Au2CuInSn4 (Pmn21)

The starting structure is that of AuSn (P6_3/mmc), with 1/4 of the Au replaced by In and 1/4 of the Au replaced by Cu in one ordered arrangement.

PBEsol: plane-wave DFT (VASP), gave the structure
PET-MAD-S 1.6: machine-learned potential, relaxed for itself

Computing times, on virtual CPUs of a shared server
Method | k-points | One run
PBEsol (VASP) | 7×3×4 | 4.2 min on 8 CPUs
rSCAN (VASP) | 7×3×4 | 4.6 min on 12 CPUs
PET-MAD-S 1.6 | n/a | under 1 s on 1 CPU
One run is the wall time to compute the 16-atom cell from scratch, at fixed geometry with those k-points, plus any analysis of its bands, orbitals and charges, which differs between methods.

A machine-learned potential finds that this structure, once disturbed, distorts and gains at least 27 meV per atom. The density of states is a broadened average over interpolated bands, and can be 20% or more from the value at the Fermi level itself. The k-mesh alone can make changes of about 3% in the density of states, so its trend here is hardly resolved.

The crystal is orthorhombic (Pmn21). Its primitive cell in extended XYZ format, in Å:
16
Lattice="4.4367 0 0 0 10.7412 0 0 0 7.7025" pbc="T T T"
Cu 0 6.746 0.007
Cu 2.218 3.995 3.859
In 0 4.105 0.181
In 2.218 6.637 4.032
Sn 0 10.682 5.05
Sn 2.218 8.006 6.648
Sn 0 5.058 5.116
Sn 2.218 2.589 6.267
Sn 2.218 0.059 1.199
Sn 0 8.152 2.416
Sn 2.218 5.684 1.265
Sn 0 2.735 2.797
Au 0 9.39 7.617
Au 0 1.402 7.626
Au 2.218 9.34 3.775
Au 2.218 1.352 3.766

Property | Method and value
Formation energy (eV/atom) | PBEsol gives −0.077, PET-MAD-S 1.6 gives −0.012
Volume per atom (Å³) | PBEsol gives 22.94, PET-MAD-S 1.6 gives 23.23
Density of states within 0.4 eV of E_F (states/eV per atom) | PBEsol gives 0.39

It has no band gap in PBEsol.

At 0 K, PET-MAD-S 1.6 finds it unstable, with imaginary vibration at the zone centre (down to 29i cm⁻¹).